Computed properties of Nb6Mo5Ti (Immm)

This crystal was modelled from Nb6Mo5Al (Immm) by replacing Al by Ti.

How was it computed?
Structure relaxed by r2SCAN in the program VASP. Relaxed separately: PBEsol (Quantum ESPRESSO) and the machine-learned potential PET-OMat-S.

Computing times, on virtual CPUs of a shared AMD EPYC server
Method | k-points | One run
r2SCAN (VASP) | 7×7×7 | not given
PBEsol (Quantum ESPRESSO) | 7×7×7 | 4.8 min on 16 CPUs
PET-OMat-S | n/a | under 1 s on 1 CPU
One run is the wall time to compute the 12-atom cell from scratch, at fixed geometry with those k-points, plus any analysis of its bands, orbitals and charges, which differs between methods.

The density of states is a broadened average over interpolated bands, and can be 20% or more from the value at the Fermi level itself.

Where are the atoms?
The crystal is orthorhombic, Immm (No. 71), with a = 4.556 Å, b = 6.464 Å, c = 13.686 Å. Its sites are Ti 2c (0, 0, 1/2); Nb 4g (0, 0.245, 0), 8l (0, 0.253, 0.3310); Mo 2b (1/2, 0, 0), 4i (0, 0, 0.1673), 4j (0, 1/2, 0.1634).

What does the calculation predict?
Property | r2SCAN | PBEsol | PET-OMat-S
Formation energy (eV/atom) | −0.107 | −0.103 | −0.076
Volume per atom (Å³) | 16.79 | 16.33 | 17.01
Bulk modulus (GPa) | n/a | n/a | 194
Density of states within 0.4 eV of E_F (states/eV per atom) | 0.86 | 0.89 | n/a

It has no band gap in r2SCAN, and the states at the Fermi level are mainly Nb d and Mo d.

What is known of its stability?
At 0 K, PET-OMat-S finds no imaginary vibration in a supercell of 48 atoms.